Relaxed structures: CdMgSSe

Films of CdMgSSe with (11-20) faces were cut to different thicknesses. Each has the bulk's composition, and bare surfaces. Indices refer to the conventional cell of the ordered crystal (R3m). The in-plane lattice was held at the bulk's, and all atoms relaxed.

The (11-20) surface of CdMgSSe (R3m), 4.2 Å film, relaxed in PBE (GPAW):
8
Lattice="7.2587 -0.0006 0 -2.4453 6.8762 0 0 0 15.1107" pbc="T T F"
Se 1.078 4.406 6.268
S 5.783 1.012 6.393
Cd -1.075 3.332 7.226
Mg 1.415 6.721 7.221
Mg 2.638 3.283 7.89
Cd -2.298 6.77 7.885
S 4.561 4.45 8.718
Se 2.3 0.967 8.843

The (11-20) surface of CdMgSSe (R3m), 6.3 Å film, relaxed in PBE (GPAW):
12
Lattice="7.2587 -0.0006 0 -2.4453 6.8762 0 0 0 17.2213" pbc="T T F"
Se 1.253 4.326 6.346
S 5.947 0.867 6.409
Mg 1.355 6.794 6.837
Cd -1.044 3.284 6.896
Cd 7.002 0.074 8.611
Se 2.296 0.97 8.611
Mg 2.318 3.584 8.611
S 4.667 4.364 8.611
Cd -1.044 3.284 10.326
Mg 1.355 6.794 10.385
S 5.947 0.867 10.813
Se 1.253 4.326 10.875

The (11-20) surface of CdMgSSe (R3m), 8.4 Å film, relaxed in PBE (GPAW):
16
Lattice="7.2587 -0.0006 0 -2.4453 6.8762 0 0 0 19.332" pbc="T T F"
Se 1.235 4.322 6.284
S 5.951 0.881 6.398
Cd -1.011 3.272 7.017
Mg 1.416 6.745 6.964
Mg 2.367 3.527 8.448
Cd 7.104 0.034 8.473
Se 2.359 0.942 8.709
S 4.683 4.341 8.676
Se 1.137 4.38 10.623
S 5.906 0.903 10.656
Mg 3.589 0.089 10.884
Cd 5.882 3.472 10.859
Cd -2.233 6.71 12.315
Mg 2.638 3.307 12.368
S 4.729 4.319 12.934
Se 2.458 0.884 13.048
